Relaxed structures: NaCrSe2

Films of NaCrSe2 with (11-20) faces were cut to different thicknesses. Each has the bulk's composition, and bare surfaces. Indices refer to the conventional cell of the ordered crystal (R-3m). The in-plane lattice was held at the bulk's, and all atoms relaxed.

The (11-20) surface of NaCrSe2 (R-3m), 3.8 Å film, spin-polarized, relaxed in PBE (GPAW):
8
Lattice="7.1604 -0.0008 0 -1.9898 6.2289 0 0 0 14.8888" pbc="T T F"
Se 0.867 1.915 6.339
Se 4.304 4.313 6.339
Na 3.58 0 6.511
Cr -0.995 3.114 7.363
Cr 0 0 7.526
Na 2.585 3.114 8.378
Se 5.299 1.198 8.55
Se -0.128 5.03 8.55

The (11-20) surface of NaCrSe2 (R-3m), 5.7 Å film, spin-polarized, relaxed in PBE (GPAW):
12
Lattice="7.1604 -0.0008 0 -1.9898 6.2289 0 0 0 16.7776" pbc="T T F"
Na 3.58 0 6.25
Se 0.816 1.552 6.464
Se 4.354 4.676 6.464
Cr -0.995 3.114 6.891
Cr 0 0 8.389
Se 5.082 1.444 8.389
Na 2.585 3.114 8.389
Se 0.089 4.784 8.389
Cr -0.995 3.114 9.887
Se 0.816 1.552 10.314
Se 4.354 4.676 10.314
Na 3.58 0 10.528

The (11-20) surface of NaCrSe2 (R-3m), 7.6 Å film, spin-polarized, relaxed in PBE (GPAW):
16
Lattice="7.1604 -0.0008 0 -1.9898 6.2289 0 0 0 18.6664" pbc="T T F"
Na 3.58 0 6.423
Se 0.809 1.55 6.419
Se 4.362 4.678 6.419
Cr -0.995 3.114 6.897
Na 2.585 3.114 8.104
Cr 0 0 8.279
Se 5.157 1.563 8.456
Se 0.013 4.665 8.456
Se 1.008 1.55 10.211
Se 4.162 4.678 10.211
Cr -0.995 3.114 10.388
Na 3.58 0 10.563
Cr 0 0 11.769
Se 5.357 1.563 12.248
Na 2.585 3.114 12.244
Se -0.186 4.665 12.248
